Relaxed structures: NaAlGe

The amount of Hf in NaAlGe was varied, by putting it in place of one Na atom in cells of 24 and 12 atoms. In each cell the atoms and the lattice relaxed.

NaAlGe (P4/nmm), relaxed in PBEsol (GPAW):
{"group": "P4/nmm", "origin": 2, "cell": {"a": 4.151, "c": 7.369}, "sites": [["Al", "2a", 0.25, 0.75, 0], ["Ge", "2c", 0.25, 0.25, 0.784], ["Na", "2c", 0.25, 0.25, 0.361]]}

Hf substituting for Na in NaAlGe (P4/nmm), 12.5% Hf, relaxed in PBEsol (GPAW):
{"group": "I4mm", "cell": {"a": 8.332, "c": 14.551}, "sites": [["Al", "8d", 0, 0.2541, 0.9921], ["Al", "8d", 0, 0.2544, 0.5049], ["Ge", "2a", 0, 0, 0.0966], ["Ge", "2a", 0, 0, 0.6076], ["Ge", "4b", 0, 0.5, 0.1085], ["Ge", "8c", 0.2425, 0.2425, 0.3869], ["Hf", "2a", 0, 0, 0.3733], ["Na", "2a", 0, 0, 0.8166], ["Na", "4b", 0, 0.5, 0.3168], ["Na", "8c", 0.2376, 0.2376, 0.1799]]}

Hf substituting for Na in NaAlGe (P4/nmm), 25% Hf, relaxed in PBEsol (GPAW):
12
Lattice="-4.1456 4.1456 0 -4.1456 -4.1456 0 4.1456 0 6.8982" pbc="T T T"
Ge -2.073 0 1.282
Ge -6.218 0 1.888
Na -4.146 -2.073 2.429
Na -4.146 2.073 2.429
Na -2.073 0 4.229
Hf 2.073 0 4.913
Ge 0 -2.073 5.245
Ge 0 2.073 5.245
Al -2.073 -1.937 6.881
Al -4.01 0 6.881
Al -0.136 0 6.881
Al -2.073 1.937 6.881
